Relaxed structures: CoNi3Cu4

One point defect at a time was put into CoNi3Cu4: Cu-on-Co antisite; Ni-on-Cu antisite (site 3 of 3). The perfect cell has 32 atoms. Its lattice was held, and the atoms relaxed.

A neutral Cu-on-Co antisite in CoNi3Cu4 (Cmm2), 32-atom cell, spin-polarized, relaxed in r2SCAN:
{"group": "Fmm2", "cell": {"a": 10.074, "b": 13.995, "c": 10.021}, "sites": [["Co", "4a", 0, 0, 0.8689], ["Co", "8b", 0.25, 0.25, 0.3672], ["Cu", "4a", 0, 0, 0.1269], ["Cu", "4a", 0, 0, 0.3719], ["Cu", "4a", 0, 0, 0.623], ["Cu", "8b", 0.25, 0.25, 0.1213], ["Cu", "8c", 0, 0.2496, 0.8769], ["Cu", "8d", 0.2482, 0, 0.3755], ["Cu", "16e", 0.125, 0.1241, 0.0012], ["Cu", "16e", 0.125, 0.1251, 0.501], ["Ni", "8c", 0, 0.2498, 0.1291], ["Ni", "8d", 0.2498, 0, 0.1294], ["Ni", "16e", 0.1249, 0.1247, 0.7506], ["Ni", "16e", 0.1257, 0.1268, 0.2498]]}

A neutral Cu-on-Co antisite in CoNi3Cu4 (Cmm2), 32-atom cell, spin-polarized, relaxed in PBEsol:
{"group": "Fmm2", "cell": {"a": 9.936, "b": 13.98, "c": 9.974}, "sites": [["Co", "4a", 0, 0, 0.6325], ["Co", "8b", 0.25, 0.25, 0.1338], ["Cu", "4a", 0, 0, 0.1286], ["Cu", "4a", 0, 0, 0.3756], ["Cu", "4a", 0, 0, 0.8754], ["Cu", "8b", 0.25, 0.25, 0.379], ["Cu", "8c", 0, 0.2497, 0.123], ["Cu", "8d", 0.2499, 0, 0.1242], ["Cu", "16e", 0.1249, 0.1247, 0.4994], ["Cu", "16e", 0.1253, 0.1251, 0.999], ["Ni", "8c", 0, 0.25, 0.8708], ["Ni", "8d", 0.2497, 0, 0.3707], ["Ni", "16e", 0.1249, 0.1253, 0.7479], ["Ni", "16e", 0.1263, 0.1267, 0.2499]]}

A neutral Ni-on-Cu antisite (site 3 of 3) in CoNi3Cu4 (Cmm2), 32-atom cell, spin-polarized, relaxed in r2SCAN:
{"group": "Fmm2", "cell": {"a": 10.074, "b": 13.995, "c": 10.021}, "sites": [["Co", "8c", 0, 0.2487, 0.6181], ["Co", "8d", 0.2457, 0, 0.1155], ["Cu", "4a", 0, 0, 0.6266], ["Cu", "8b", 0.25, 0.25, 0.1272], ["Cu", "8c", 0, 0.2485, 0.8729], ["Cu", "8d", 0.2494, 0, 0.3707], ["Cu", "16e", 0.1239, 0.1258, 0.2513], ["Cu", "16e", 0.1255, 0.1245, 0.751], ["Ni", "4a", 0, 0, 0.1253], ["Ni", "4a", 0, 0, 0.3779], ["Ni", "4a", 0, 0, 0.8824], ["Ni", "8b", 0.25, 0.25, 0.3804], ["Ni", "16e", 0.1246, 0.1248, 0.5003], ["Ni", "16e", 0.1249, 0.1246, 0.0019]]}

A neutral Ni-on-Cu antisite (site 3 of 3) in CoNi3Cu4 (Cmm2), 32-atom cell, spin-polarized, relaxed in PBEsol:
{"group": "Fmm2", "cell": {"a": 9.936, "b": 13.98, "c": 9.974}, "sites": [["Co", "8c", 0, 0.2495, 0.384], ["Co", "8d", 0.2468, 0, 0.8836], ["Cu", "4a", 0, 0, 0.3734], ["Cu", "8b", 0.25, 0.25, 0.3728], ["Cu", "8c", 0, 0.25, 0.1281], ["Cu", "8d", 0.2498, 0, 0.6279], ["Cu", "16e", 0.1244, 0.1249, 0.7495], ["Cu", "16e", 0.1252, 0.1246, 0.2492], ["Ni", "4a", 0, 0, 0.1197], ["Ni", "4a", 0, 0, 0.6225], ["Ni", "4a", 0, 0, 0.8752], ["Ni", "8b", 0.25, 0.25, 0.1202], ["Ni", "16e", 0.1244, 0.1249, 0.9975], ["Ni", "16e", 0.125, 0.1246, 0.4979]]}
